Monoclinic KAgAsCl6 from first principles

This crystal was derived from KAgBiCl6 (C2) by replacing Bi by As.

How was it computed?
Structure relaxed by r2SCAN in our DFT code. Relaxed separately: the hybrid HSE06 (our DFT code) and PBEsol (our DFT code).

Computing times, on virtual CPUs of a shared AMD EPYC server
Method | k-points | One run
r2SCAN (our DFT code) | 5×5×5 | 90 s on 1 CPU
PBEsol (our DFT code) | 5×5×5 | 55 s on 1 CPU
MS1 (VASP) | 5×5×5 | not given
r2SCAN+SOC (our DFT code) | 5×5×5 | 83 s on 2 CPUs
HSE06 (our DFT code) | 5×5×5 | 88 s on 4 CPUs
One run is the wall time to compute the 9-atom cell from scratch, at fixed geometry with those k-points, plus any analysis of its bands, orbitals and charges, which differs between methods.

HSE06 tends to make a metal's bands too wide and its moments too large, so a GGA is often nearer to measurement. The density of states is a broadened average over interpolated bands, and can be 20% or more from the value at the Fermi level itself. A review of the runs doubts the density of states, as the average over energy may be far from the value at the Fermi level itself, and can even change the other way.

What does the calculation predict?
Property | Method and value
Formation energy (eV/atom) | r2SCAN gives −0.995, HSE06 gives −0.854, PBEsol gives −0.892
Volume per atom (Å³) | r2SCAN gives 29.27, HSE06 gives 30.57, PBEsol gives 28.64
Bulk modulus (GPa) | PBEsol gives 13
Density of states at E_F (states/eV per atom) | r2SCAN gives 0.58, HSE06 gives 0.54, PBEsol gives 0.58

It has no band gap in r2SCAN, and the states at the Fermi level are mainly Cl p and Ag d. It has none in HSE06 either. Local-orbital LDA in the program CP2K disagrees on the volume per atom, giving 26.09 Å³. M11-L in the program VASP has no result, as it failed a test of convergence. The hybrid HSE06 in the program VASP has no result, as it failed a test of convergence.

What is known of its stability?
At 0 K, r2SCAN finds no imaginary vibration at the zone centre, though the machine-learned potential PET-MAD-S 1.6 finds it unstable, with imaginary vibration in a supercell of 72 atoms (down to 89i cm⁻¹).

Where are the atoms?
The crystal is monoclinic (C2). Its primitive cell in extended XYZ format, in Å:
9
Lattice="3.528 -5.6847 -0.0282 3.528 5.6847 -0.0282 -0.5268 0 6.5723" pbc="T T T"
Cl 3.955 -0.234 4.859
Cl 2.574 -0.234 1.657
Cl 4.17 3.433 4.753
Cl 2.359 3.433 1.763
Cl 1.041 1.969 4.488
Cl 5.488 1.969 2.028
K 3.528 -5.548 -0.028
Ag 3.265 -1.956 3.258
As 3.265 1.947 3.258